Relaxed structures from a DFT study of interstitial Si in PbTiO3 (P4mm)

They can include metastable forms and reference structures, such as a clean host or a free molecule. Learned potentials proposed many of the starting structures, and made any amorphous part.

A periodic cell (O36Pb12SiTi12), relaxed in HSE06:
61
Lattice="7.6846 -3.8423 4.4826 3.8423 7.6846 -4.4826 -3.8423 7.6846 4.4826" pbc="T T T"
O 3.835 5.764 -2.86
Ti 5.748 5.842 -2.407
O 1.981 5.944 -0.727
O 5.754 5.957 -0.673
O 1.996 9.498 -0.623
O 1.944 1.933 -0.543
Si 5.757 9.096 -0.468
Pb 3.925 3.928 0.024
Pb 7.666 3.819 0.109
Pb 3.598 7.515 0.161
Pb 7.877 7.487 0.167
Pb -0.054 7.691 0.183
Pb 0 11.496 0.163
Pb 3.807 11.573 0.221
O 1.934 3.998 1.254
O 1.915 -0.082 1.363
O -0.009 1.946 1.544
O 3.859 1.926 1.524
O 9.617 3.866 1.595
O 5.758 -0.011 1.661
O 7.672 1.92 1.669
Ti 1.93 1.996 1.687
O 5.759 3.852 1.665
O -0.022 5.719 1.697
O 7.699 5.746 1.703
O 3.846 5.759 1.712
O 1.885 7.639 1.717
O 0 9.58 1.731
O 1.887 11.517 1.771
O 3.819 9.578 1.853
Ti 9.602 1.941 2.024
O 5.782 7.624 2.049
Ti 5.727 1.93 2.085
Ti 9.662 5.717 2.134
Ti 1.888 5.711 2.156
Ti 5.769 5.762 2.239
Ti 1.952 9.626 2.211
Ti 5.756 9.517 2.259
O 1.978 2.907 3.414
O 5.677 1.908 3.816
O 5.664 -1.846 3.88
O -1.89 5.621 3.925
O 1.919 5.684 3.884
O 1.946 9.589 3.932
O 5.778 5.638 3.97
O 5.735 9.608 4.044
Pb 7.665 0.104 4.496
Pb 0.052 7.636 4.527
Pb 7.655 11.477 4.493
Pb 3.844 7.677 4.628
Pb 3.891 3.893 4.718
O 5.761 -0.03 6.169
O 0.004 5.772 6.165
O 5.769 7.672 6.21
O 3.854 1.922 6.344
O 1.909 3.842 6.281
O 5.798 3.828 6.314
O 3.854 5.767 6.261
Ti 1.911 5.744 6.626
Ti 5.736 1.884 6.696
Ti 5.786 5.759 6.688

A periodic cell (O36Pb12SiTi12, charge +1, net moment 1 μB), relaxed in HSE06:
61
Lattice="7.6846 -3.8423 4.4826 3.8423 7.6846 -4.4826 -3.8423 7.6846 4.4826" pbc="T T T"
O 3.846 5.755 -2.824
Ti 5.781 5.65 -2.459
Ti 1.984 9.594 -2.274
Si 5.787 8.253 -0.922
O 5.804 5.655 -0.729
O 1.854 5.827 -0.703
O 1.881 2.016 -0.568
O 1.999 9.514 -0.547
Pb 3.971 4.014 0.029
Pb 7.667 3.898 0.104
Pb 11.386 3.862 0.054
Pb -0.04 4.069 0.05
Pb 3.912 11.442 0.09
Pb -0.04 11.503 0.122
Pb 3.483 7.573 0.202
Pb -0.131 7.725 0.169
O 3.883 1.995 1.499
Ti 1.921 2.147 1.523
O 1.893 4.087 1.472
O 5.748 0.016 1.643
O 7.671 1.94 1.628
O -0.047 1.976 1.561
O 5.777 3.909 1.648
O 1.929 11.475 1.639
O 9.637 3.875 1.671
O 3.85 5.835 1.748
O 7.733 5.783 1.72
O 3.861 9.535 1.698
O -0.022 9.624 1.731
O -0.054 5.817 1.777
O 1.844 7.692 1.816
O 1.921 0.054 1.982
Ti 5.747 1.981 2.046
O 5.835 7.682 2.045
Ti 9.586 1.946 2.052
Ti 1.873 5.783 2.228
Ti 5.776 5.812 2.238
Ti 1.925 9.618 2.172
Ti 5.767 9.552 2.249
Ti -1.94 5.818 2.309
O 1.938 2.186 3.55
O 5.759 -1.952 3.81
O 5.738 1.979 3.786
O 1.942 9.668 3.889
O 1.894 5.706 3.96
O 5.797 5.665 3.963
O -1.942 5.85 4.033
O 5.789 9.7 3.975
Pb 3.84 3.781 4.623
Pb 0.134 7.667 4.561
Pb 3.851 7.68 4.62
Pb 4.202 -0.103 4.74
O -0.001 5.778 6.109
O 5.742 7.694 6.138
O 3.853 1.915 6.218
O 1.912 3.808 6.162
O 3.84 5.778 6.171
O 5.738 3.865 6.269
O 5.811 0.036 6.383
Ti 1.924 5.732 6.559
Ti 5.741 5.793 6.654

A periodic cell (O36Pb12SiTi12, charge +3, net moment 1 μB), relaxed in HSE06:
61
Lattice="7.6846 -3.8423 4.4826 3.8423 7.6846 -4.4826 -3.8423 7.6846 4.4826" pbc="T T T"
O 3.866 5.729 -2.777
Ti 5.804 5.848 -2.393
Ti 1.901 9.55 -2.201
O 5.845 5.84 -0.658
O 1.98 5.85 -0.601
O 1.955 9.511 -0.482
O 1.809 1.962 -0.445
Pb 3.854 4.053 -0.074
Pb 7.811 3.999 -0.002
Pb 3.821 7.691 0.199
Pb -0.014 7.751 0.244
Pb 0.03 11.466 0.248
Pb 3.857 11.491 0.196
Pb 7.615 7.444 0.532
O 3.846 1.831 1.344
O 1.9 0.013 1.537
O 5.772 -0.011 1.521
O 1.856 3.884 1.451
O 5.76 3.858 1.53
Ti 1.71 2.025 1.597
Ti 5.969 2.006 1.593
O 7.737 1.922 1.728
O -0.066 1.956 1.683
O 9.648 3.85 1.691
O 3.826 5.716 1.673
O -0.08 5.764 1.694
O 1.923 7.677 1.752
O 3.866 9.57 1.777
O 1.947 11.48 1.757
O 7.673 5.637 1.892
O 5.715 7.624 1.899
O 0.002 9.565 1.855
Ti 1.89 5.738 2.099
Ti 9.665 1.95 2.155
Ti 5.686 5.688 2.242
Ti 1.973 9.616 2.246
Ti -1.947 9.602 2.283
Ti 5.764 9.597 2.31
Si 3.833 1.275 2.904
O 5.281 1.882 3.422
O 2.409 1.951 3.399
O 1.918 5.643 3.817
O 5.652 -1.809 3.876
O 5.663 5.627 3.966
O -1.926 5.694 4.007
O 2.051 9.626 4.017
O 5.751 9.616 4.033
Pb 0.056 7.516 4.397
Pb 7.464 0.156 4.523
Pb 7.621 11.415 4.542
Pb 3.977 7.545 4.579
Pb 3.813 3.902 4.753
O 0.011 5.742 6.08
O 5.743 -0.031 6.298
O 3.806 1.891 6.317
O 1.894 3.829 6.301
O 5.719 3.838 6.347
O 3.837 5.781 6.267
O 5.773 7.65 6.26
Ti 1.895 5.826 6.628
Ti 5.715 1.901 6.773

A periodic cell (O36Pb12SiTi12, charge +4), relaxed in DD-RSH-CAM:
61
Lattice="7.6846 -3.8423 4.4826 3.8423 7.6846 -4.4826 -3.8423 7.6846 4.4826" pbc="T T T"
O 3.844 6.015 -2.624
Si 3.848 7.686 -2.582
Ti 5.867 5.662 -2.286
O 1.918 1.921 -0.654
O 1.818 5.644 -0.555
O 5.876 5.622 -0.575
O 1.818 9.719 -0.542
Pb -0.01 11.521 0.043
Pb 3.855 3.846 0.139
Pb 7.63 3.826 0.076
Pb 0.018 3.859 0.089
Pb 0.002 7.674 0.143
Pb 7.686 7.692 0.121
Pb 3.848 11.521 0.106
Pb 3.822 7.64 0.331
O 5.797 0.045 1.632
O 3.827 9.605 1.632
O 7.703 1.975 1.729
O 5.725 3.815 1.71
O 7.701 5.69 1.737
O 0.009 5.781 1.709
O 3.824 5.753 1.696
O 5.742 7.644 1.656
O 1.948 7.68 1.687
O 0.006 9.584 1.679
O 1.872 11.554 1.698
O 3.82 1.85 1.752
O 1.858 3.816 1.791
O 1.677 0.004 1.873
O 0.004 1.673 1.885
O 9.857 3.844 1.869
Ti 1.891 9.616 2.116
Ti 5.74 9.572 2.07
Ti 9.5 1.824 2.22
Ti 5.769 1.92 2.181
Ti 5.765 5.715 2.16
Ti 1.893 5.761 2.178
Ti 9.498 5.854 2.234
Ti 2.029 2.017 2.264
O 5.789 -1.9 3.794
O -1.927 5.772 3.847
O 1.928 9.62 3.832
O 5.782 9.628 3.778
O 5.791 1.87 3.893
O 1.914 5.819 3.895
O 5.781 5.772 3.87
O 2.024 1.99 3.977
Pb 3.876 3.873 4.532
Pb 0.03 7.73 4.528
Pb 3.823 7.699 4.56
O 5.814 -0.036 6.209
O 3.857 1.932 6.228
O 1.992 3.869 6.226
O -0.022 5.837 6.169
O 3.86 5.755 6.215
O 5.826 7.724 6.179
O 5.692 3.844 6.25
Ti 5.817 1.892 6.623
Ti 5.821 5.811 6.604
Ti 1.899 5.853 6.569
Pb 3.8 3.87 7.971

A periodic cell (O36Pb12SiTi12, charge +3, net moment 1 μB), relaxed in DD-RSH-CAM:
61
Lattice="7.6846 -3.8423 4.4826 3.8423 7.6846 -4.4826 -3.8423 7.6846 4.4826" pbc="T T T"
Pb 3.781 7.566 -4.405
O 3.863 5.723 -2.778
Ti 5.802 5.85 -2.395
Ti 1.898 9.554 -2.211
O 5.832 5.84 -0.676
O 1.985 5.846 -0.617
O 1.947 9.507 -0.506
O 1.801 1.969 -0.445
Pb 3.848 4.057 -0.058
Pb 7.818 4.002 0.008
Pb 3.814 7.698 0.214
Pb 3.859 11.484 0.22
Pb -0.012 7.746 0.267
Pb 0.034 11.462 0.278
Pb 7.617 7.471 0.528
O 3.845 1.82 1.34
O 1.886 0.006 1.527
O 5.785 -0.024 1.511
O 1.844 3.89 1.452
O 5.764 3.869 1.521
Ti 1.707 2.023 1.577
Ti 5.973 2.008 1.573
O 7.746 1.925 1.711
O -0.078 1.966 1.672
O 9.647 3.856 1.697
O 3.822 5.721 1.666
O -0.08 5.766 1.711
O 1.926 7.68 1.751
O 3.863 9.567 1.799
O 1.948 11.473 1.761
O 7.67 5.658 1.866
O 5.72 7.633 1.894
O 0.001 9.559 1.863
Ti 1.889 5.734 2.103
Ti 9.662 1.952 2.151
Ti 5.685 5.692 2.229
Ti -1.964 5.744 2.308
Ti -1.95 9.602 2.293
Ti 1.973 9.614 2.259
Ti 5.764 9.599 2.326
Si 3.836 1.276 2.89
O 2.417 1.945 3.357
O 5.278 1.881 3.378
O 1.917 5.641 3.806
O 5.65 -1.808 3.862
O 5.663 5.621 3.936
O -1.92 5.681 4.013
O 2.045 9.625 4.016
O 5.76 9.614 4.033
Pb 0.059 7.509 4.42
Pb 7.462 0.169 4.544
Pb 3.977 7.537 4.598
Pb 3.817 3.902 4.768
O 0.013 5.736 6.083
O 5.74 -0.021 6.3
O 3.813 1.896 6.343
O 1.896 3.824 6.299
O 3.844 5.771 6.268
O 5.773 7.646 6.268
O 5.724 3.84 6.362
Ti 1.898 5.823 6.629

A periodic cell (O36Pb12SiTi12, charge +2), relaxed in DD-RSH-CAM:
61
Lattice="7.6846 -3.8423 4.4826 3.8423 7.6846 -4.4826 -3.8423 7.6846 4.4826" pbc="T T T"
O 3.946 5.817 -2.895
Ti 5.704 5.777 -2.203
O 5.805 7.682 -1.96
O 1.965 2.158 -0.888
O 1.998 5.922 -0.866
O 1.978 9.404 -0.82
O 5.611 5.499 -0.496
Pb 0.078 11.589 0.009
Pb 3.643 11.597 0.04
Pb 7.221 3.797 0.124
Pb 3.719 7.546 0.123
Pb 7.666 7.55 0.116
Pb 0.078 7.636 0.112
Pb 0.154 3.758 0.182
Pb 3.688 3.799 0.272
O 9.641 3.822 1.087
O 0.023 9.62 1.536
O 1.914 11.515 1.639
O 0.143 1.834 1.694
O 7.624 1.95 1.681
O 0.045 5.731 1.662
O 7.636 5.666 1.683
O 3.806 9.591 1.688
O 5.736 0.017 1.82
O 3.765 1.876 1.847
O 5.662 3.799 1.809
O 5.747 7.645 1.759
O 1.867 7.659 1.755
Ti 5.686 9.495 1.846
Ti 9.647 1.967 1.916
O 1.893 3.86 1.894
O 3.773 5.768 1.851
Ti 9.654 5.673 1.962
Ti 1.878 9.617 2.114
Ti 5.727 5.734 2.23
Ti 5.747 1.91 2.294
Ti 1.891 5.732 2.341
Ti 1.901 1.829 2.493
O -1.906 5.504 3.632
O 5.756 -2.191 3.749
O 5.754 9.857 3.713
O 1.788 9.68 3.837
Si 6.158 11.505 3.796
O 5.755 5.763 3.939
O 5.789 1.903 4.005
O 1.831 5.754 4.101
O 1.871 2.08 4.263
Pb -2.896 7.704 4.4
Pb 3.9 3.831 4.631
Pb 3.842 7.746 4.57
Pb 0.085 7.806 4.587
O 5.79 7.802 5.933
O 5.82 -0.157 6.012
O 3.826 5.864 6.033
O 3.86 1.806 6.058
O -0.038 5.774 6.149
O 5.72 3.838 6.221
Ti 5.776 1.828 6.402
Ti 5.792 5.842 6.375
Ti 1.873 5.855 6.413
O 2.075 3.851 6.497

A periodic cell (O36Pb12SiTi12, charge +1, net moment 1 μB), relaxed in DD-RSH-CAM:
61
Lattice="7.6846 -3.8423 4.4826 3.8423 7.6846 -4.4826 -3.8423 7.6846 4.4826" pbc="T T T"
O 3.839 5.75 -2.842
Ti 5.776 5.642 -2.486
Ti 1.984 9.598 -2.287
Si 5.783 8.209 -0.898
O 5.796 5.63 -0.769
O 1.858 5.813 -0.73
O 1.876 2.031 -0.56
O 1.997 9.516 -0.568
Pb 3.975 4.016 0.038
Pb 7.654 3.914 0.104
Pb 11.363 3.868 0.067
Pb -0.009 4.083 0.074
Pb 3.923 11.427 0.106
Pb -0.042 11.496 0.127
Pb 3.437 7.569 0.176
Pb -0.158 7.738 0.184
O 3.892 1.995 1.496
Ti 1.925 2.137 1.549
O 1.894 4.092 1.488
O 5.754 0.017 1.634
O 7.672 1.938 1.615
O -0.056 1.984 1.564
O 5.782 3.914 1.634
O 1.927 11.463 1.624
O 9.632 3.877 1.672
O 3.858 5.846 1.732
O 7.732 5.801 1.694
O 3.861 9.543 1.705
O -0.03 9.62 1.735
O -0.053 5.825 1.794
O 1.855 7.693 1.805
O 1.921 0.041 2.01
Ti 9.581 1.944 2.034
Ti 5.751 1.992 2.039
O 5.837 7.691 2.094
Ti 1.878 5.788 2.231
Ti 5.775 5.824 2.232
Ti 1.925 9.618 2.167
Ti -1.937 5.82 2.327
Ti 5.767 9.544 2.26
O 1.937 2.132 3.558
O 5.751 -1.953 3.791
O 5.749 2 3.764
O 5.804 5.642 3.942
O 1.938 9.664 3.874
O 1.902 5.721 3.95
O -1.945 5.848 4.038
O 5.792 9.722 3.979
Pb 3.833 3.777 4.646
Pb 0.152 7.665 4.576
Pb 3.853 7.672 4.629
Pb 4.244 -0.09 4.73
O 0.003 5.77 6.101
O 5.739 7.685 6.137
O 3.856 1.926 6.235
O 1.915 3.814 6.166
O 3.844 5.777 6.18
O 5.737 3.869 6.278
O 5.802 0.048 6.389
Ti 1.923 5.736 6.55
Ti 5.738 5.796 6.674

A periodic cell (O36Pb12SiTi12), relaxed in DD-RSH-CAM:
61
Lattice="7.6846 -3.8423 4.4826 3.8423 7.6846 -4.4826 -3.8423 7.6846 4.4826" pbc="T T T"
O 3.835 5.761 -2.868
Ti 5.753 5.835 -2.415
O 1.986 5.937 -0.749
O 5.755 5.952 -0.699
O 2.001 9.496 -0.647
O 1.941 1.935 -0.539
Si 5.759 9.092 -0.474
Pb 3.925 3.93 0.043
Pb 7.668 3.816 0.123
Pb 3.591 7.512 0.171
Pb 7.879 7.481 0.191
Pb -0.055 7.698 0.201
Pb 0.003 11.495 0.179
Pb 3.81 11.575 0.235
O 1.916 -0.092 1.35
O 1.927 4.003 1.261
O -0.013 1.947 1.539
O 3.857 1.93 1.518
O 9.618 3.865 1.596
O 5.758 -0.014 1.661
O 7.67 1.923 1.665
Ti 1.927 1.989 1.68
O 5.761 3.851 1.665
O -0.024 5.726 1.696
O 7.695 5.745 1.702
O 3.852 5.761 1.706
O 1.889 7.645 1.712
O -0.005 9.582 1.738
O 1.886 11.512 1.764
O 3.818 9.579 1.864
Ti 9.604 1.942 2.015
O 5.784 7.62 2.045
Ti 5.724 1.929 2.079
Ti 1.89 5.718 2.141
Ti 9.66 5.722 2.125
Ti 5.767 5.758 2.245
Ti -1.9 9.606 2.22
Ti 1.952 9.624 2.214
Ti 5.756 9.51 2.265
O 1.982 2.889 3.398
O 5.675 1.911 3.794
O 5.656 -1.838 3.874
O -1.888 5.626 3.916
O 1.919 5.675 3.858
O 1.946 9.591 3.923
O 5.779 5.639 3.962
O 5.737 9.599 4.031
Pb 7.656 0.113 4.514
Pb 0.057 7.631 4.542
Pb 7.656 11.469 4.505
Pb 3.886 3.906 4.74
Pb 3.842 7.679 4.652
O 5.761 -0.021 6.168
O 0.011 5.769 6.16
O 5.769 7.669 6.214
O 1.912 3.845 6.276
O 5.799 3.836 6.317
O 3.855 5.773 6.273
O 3.856 1.923 6.358
Ti 1.909 5.747 6.634
Ti 5.738 1.888 6.699

A periodic cell (O36Pb12SiTi12, charge +3, net moment 1 μB), relaxed in DD-RSH-CAM:
61
Lattice="7.6846 -3.8423 4.4826 3.8423 7.6846 -4.4826 -3.8423 7.6846 4.4826" pbc="T T T"
Si 3.842 7.676 -2.775
O 3.846 5.987 -2.548
Ti 5.851 5.677 -2.204
O 1.871 1.873 -0.725
O 1.825 5.592 -0.491
O 5.879 5.597 -0.494
O 1.81 9.734 -0.486
Pb 0.029 3.823 0.126
Pb 7.654 3.809 0.12
Pb 0.007 7.689 0.132
Pb 7.712 7.672 0.13
Pb 3.832 11.548 0.116
Pb -0.004 11.558 0.067
Pb 3.859 3.823 0.197
Pb 3.811 7.642 0.318
O 5.785 0.046 1.608
O 7.721 1.963 1.75
O 5.738 3.801 1.741
O 7.725 5.678 1.749
O 0.008 5.752 1.691
O 5.759 7.648 1.669
O 1.918 7.684 1.728
O 0.006 9.62 1.666
O 3.819 9.612 1.658
O 1.875 11.583 1.723
O 3.805 1.846 1.802
O 1.852 3.791 1.838
O 3.822 5.734 1.75
O 1.684 -0.004 1.948
O -0.003 1.68 1.946
O 9.837 3.831 1.949
Ti 5.76 9.606 1.99
Ti 1.889 9.629 2.123
Ti 5.779 1.899 2.189
Ti 5.777 5.731 2.157
Ti 1.879 5.768 2.185
Ti 9.523 1.825 2.286
Ti 2 1.987 2.337
Ti 9.519 5.839 2.294
O 5.854 -1.961 3.724
O 5.863 9.71 3.701
O -1.982 5.862 3.768
O 1.905 9.65 3.841
O 5.826 1.818 3.896
O 5.818 5.81 3.865
O 1.862 5.851 3.9
O 1.984 1.955 4.046
Pb 3.875 3.883 4.544
Pb 0.002 7.729 4.556
Pb 3.824 7.705 4.552
O 3.866 5.831 6.043
O 3.874 1.888 6.074
O 1.902 3.89 6.054
O 5.786 3.853 6.08
O 5.815 -0.053 6.219
O -0.043 5.861 6.185
O 5.838 7.74 6.171
Ti 5.799 1.917 6.545
Ti 1.918 5.824 6.502
Ti 5.805 5.798 6.533
Pb 3.81 3.857 8.052

A periodic cell (O36Pb12SiTi12, charge +4), relaxed in r2SCAN:
61
Lattice="7.6846 -3.8423 4.4826 3.8423 7.6846 -4.4826 -3.8423 7.6846 4.4826" pbc="T T T"
O 3.844 5.996 -2.654
Si 3.849 7.686 -2.63
Ti 5.866 5.663 -2.294
O 1.927 1.93 -0.601
O 5.859 5.641 -0.536
O 1.837 5.658 -0.518
O 1.834 9.703 -0.507
Pb 0.012 3.848 0.049
Pb 7.643 3.822 0.031
Pb 3.856 3.837 0.088
Pb 0.001 7.673 0.092
Pb 7.69 7.686 0.078
Pb 3.845 11.526 0.06
Pb 3.825 7.641 0.287
O 5.807 0.047 1.644
O 3.826 9.616 1.64
O 7.698 1.988 1.729
O 5.713 3.812 1.721
O 3.823 5.743 1.702
O 7.695 5.677 1.735
O 0.013 5.791 1.715
O 5.746 7.643 1.67
O 1.95 7.681 1.697
O 0.006 9.573 1.685
O 1.86 11.55 1.698
O 1.696 0.004 1.844
O 3.824 1.838 1.752
O 1.849 3.821 1.789
O 9.84 3.845 1.835
O 0.004 1.692 1.853
Ti 1.89 9.615 2.114
Ti 5.741 9.577 2.072
Ti 9.5 1.829 2.212
Ti 5.767 1.921 2.178
Ti 5.759 5.71 2.157
Ti 1.897 5.763 2.178
Ti 9.498 5.852 2.225
Ti 2.026 2.016 2.254
O 5.772 9.621 3.835
O 5.778 -1.896 3.854
O 5.788 1.874 3.94
O -1.919 5.769 3.899
O 1.92 5.812 3.944
O 5.778 5.773 3.917
O 1.929 9.623 3.88
O 2.012 1.98 4.014
Pb 3.871 3.873 4.518
Pb 0.026 7.727 4.487
Pb 3.824 7.702 4.516
Pb 7.668 7.691 4.481
O 5.821 -0.03 6.21
O 3.859 1.912 6.241
O 1.974 3.872 6.236
O -0.015 5.843 6.17
O 3.864 5.772 6.226
O 5.834 7.721 6.174
O 5.705 3.845 6.254
Ti 5.819 1.898 6.621
Ti 5.82 5.806 6.602
Ti 1.906 5.853 6.574
Pb 3.798 3.866 7.985
